Relaxed structures: Al5P2As2Sb

In Al5P2As2Sb, every Al atom was replaced by Ga or In. Each began in the structure of Al5P2As2Sb, and the atoms and the lattice relaxed within its symmetry.

Ga5P2As2Sb (Imm2), held on the lattice of Al5P2As2Sb, relaxed in PBEsol:
{"group": "Imm2", "cell": {"a": 4.023, "b": 4.024, "c": 28.383}, "sites": [["As", "2b", 0, 0.5, 0.2455], ["As", "2b", 0, 0.5, 0.6456], ["Ga", "2a", 0, 0, 0.003], ["Ga", "2a", 0, 0, 0.1955], ["Ga", "2a", 0, 0, 0.4104], ["Ga", "2a", 0, 0, 0.5957], ["Ga", "2a", 0, 0, 0.7955], ["P", "2b", 0, 0.5, 0.0493], ["P", "2b", 0, 0.5, 0.4567], ["Sb", "2b", 0, 0.5, 0.8529]]}
